Relaxed structures: HfO2

One point defect at a time was put into HfO2: Li interstitial; F interstitial. The perfect cell has 24 atoms. Its lattice was held, and the atoms relaxed.

A neutral Li interstitial in HfO2 (P21/c), 24-atom cell, relaxed in PBE:
25
Lattice="4.2683 0 5.2723 -5.1613 5.2117 0.0052 -5.1613 -5.2117 0.0052" pbc="T T T"
O -7.456 1.336 0.102
O -2.297 1.402 0.09
O -5.651 -0.942 0.775
O -0.504 -0.861 0.845
Hf -9.087 0.241 1.115
Hf -3.93 0.184 1.057
Hf -1.679 -2.394 1.555
Hf -1.847 2.895 1.668
O -5.133 -3.395 1.758
O -5.082 1.717 1.808
O -3.293 -1.269 2.536
O -3.412 4.007 2.61
O -2.786 -3.933 2.744
O -2.701 1.222 2.69
O -0.971 -1.822 3.513
O -0.994 3.495 3.481
Hf -4.391 -2.809 3.711
Hf -4.254 2.347 3.668
Hf -2.16 -0.22 4.174
Hf 2.99 -0.205 4.213
O -0.396 0.861 4.435
O -5.578 0.896 4.476
Li -1.202 -2.793 5.115
O 1.44 -1.361 5.18
O -3.787 -1.321 5.184

A neutral F interstitial in HfO2 (P21/c), 24-atom cell, spin-polarized, relaxed in PBE:
25
Lattice="4.2683 0 5.2723 -5.1613 5.2117 0.0052 -5.1613 -5.2117 0.0052" pbc="T T T"
O -7.531 1.313 0.129
O -2.374 1.251 0.177
O -0.465 -0.967 0.762
O -5.786 -0.683 1.07
Hf -9.063 0.141 1.124
Hf -3.966 0.23 1.213
Hf -1.776 -2.408 1.502
Hf -1.621 2.784 1.522
O -5.091 -3.554 1.862
O -5.169 1.773 1.901
O -3.216 3.9 2.537
O -3.259 -1.329 2.585
O -2.762 -3.974 2.778
O -2.844 1.235 2.827
O -0.681 -1.241 2.99
O -0.958 3.365 3.505
Hf -4.444 2.374 3.747
Hf -4.374 -2.882 3.805
Hf 3.035 -0.266 4.143
Hf -2.139 -0.233 4.268
O -5.475 0.682 4.41
O -0.448 0.885 4.593
F -1.411 -2.361 4.668
O -3.744 -1.387 5.206
O 1.397 -1.369 5.182
